Relaxed structures: TaW3Se8

Biaxial strain was applied to TaW3Se8 in the (010) plane. Positive strain is tensile. Indices refer to the conventional cell of the ordered crystal (Pmm2). On the hexagonal axes of the simpler crystal in which Ta and W aren't told apart, (010) is of the type {0001}. The atoms and the rest of the lattice relaxed, so that the only stress is the imposed one.

TaW3Se8 (Pmm2), -1.5% biaxial strain in the (010) plane, relaxed in PBE+D3(BJ) (VASP):
{"group": "Pmm2", "cell": {"a": 3.267, "b": 12.746, "c": 5.666}, "sites": [["Se", "2g", 0, 0.1326, 0.6667], ["Se", "2g", 0, 0.3677, 0.3308], ["Se", "2h", 0.5, 0.1327, 0.1667], ["Se", "2h", 0.5, 0.3636, 0.8356], ["Ta", "1b", 0, 0.5, 0.6728], ["W", "1a", 0, 0, 0.3333], ["W", "1c", 0.5, 0, 0.8335], ["W", "1d", 0.5, 0.5, 0.161]]}

TaW3Se8 (Pmm2), +1.5% biaxial strain in the (010) plane, relaxed in PBE+D3(BJ) (VASP):
{"group": "Pmm2", "cell": {"a": 3.367, "b": 12.612, "c": 5.838}, "sites": [["Se", "2g", 0, 0.131, 0.6665], ["Se", "2g", 0, 0.3688, 0.3302], ["Se", "2h", 0.5, 0.1311, 0.1664], ["Se", "2h", 0.5, 0.3657, 0.8366], ["Ta", "1b", 0, 0.5, 0.671], ["W", "1a", 0, 0, 0.3332], ["W", "1c", 0.5, 0, 0.8332], ["W", "1d", 0.5, 0.5, 0.1633]]}

TaW3Se8 (Pmm2), +3% biaxial strain in the (010) plane, relaxed in PBE+D3(BJ) (VASP):
{"group": "Pmm2", "cell": {"a": 3.416, "b": 12.554, "c": 5.925}, "sites": [["Se", "2g", 0, 0.1302, 0.6665], ["Se", "2g", 0, 0.3695, 0.3298], ["Se", "2h", 0.5, 0.1303, 0.1665], ["Se", "2h", 0.5, 0.3667, 0.8369], ["Ta", "1b", 0, 0.5, 0.6707], ["W", "1a", 0, 0, 0.3332], ["W", "1c", 0.5, 0, 0.8333], ["W", "1d", 0.5, 0.5, 0.1634]]}

TaW3Se8 (Pmm2), +3% biaxial strain in the (010) plane, other dimensions held, relaxed in PBE+D3(BJ) (VASP):
{"group": "Pmm2", "cell": {"a": 3.416, "b": 12.676, "c": 5.925}, "sites": [["Se", "2g", 0, 0.1291, 0.6665], ["Se", "2g", 0, 0.3707, 0.3298], ["Se", "2h", 0.5, 0.1292, 0.1665], ["Se", "2h", 0.5, 0.3677, 0.8368], ["Ta", "1b", 0, 0.5, 0.671], ["W", "1a", 0, 0, 0.3333], ["W", "1c", 0.5, 0, 0.8333], ["W", "1d", 0.5, 0.5, 0.1632]]}
